Relaxed structures: Y2CdSe4

In Y2CdSe4, one Se atom in 16 was replaced by S or As. All runs used one cell of 28 atoms, in which the atoms and the lattice relaxed.

As substituting for Se in Y2CdSe4 (I41/amd), 1 in 16, spin-polarized, relaxed in PBEsol (VASP):
28
Lattice="0.031 -5.8232 -5.8232 0 -5.7537 5.7537 -11.7021 0.0309 0.0309" pbc="T T T"
As -7.173 -4.395 -4.395
Y -4.325 -4.386 -4.386
Se -10.114 -7.281 -4.265
Se -1.494 -4.292 -4.292
Cd -8.734 -2.962 -2.962
Cd -2.879 -8.688 -2.935
Se -10.114 -10.019 -1.528
Se -7.377 -7.28 -1.526
Se -4.284 -4.288 -1.549
Y -1.449 -4.337 -1.461
Y -4.405 -1.461 -1.461
Se -1.565 -1.51 -1.51
Y -10.221 -7.188 -1.434
Se -1.351 -7.168 -1.414
Se -7.245 -1.375 -1.375
Se -10.327 -4.361 -1.349
Cd -5.834 -5.765 -0.011
Cd 0 -0.002 -0.002
Y -1.449 -7.215 1.416
Se -10.327 -7.103 1.393
Se -1.379 -4.388 1.365
Y -7.311 -1.426 1.437
Se -4.48 -1.39 1.366
Se -4.284 -7.302 1.465
Y -10.261 -4.287 1.467
Se -7.401 -4.248 1.505
Y -7.311 -4.317 4.328
Se -4.48 -4.387 4.363
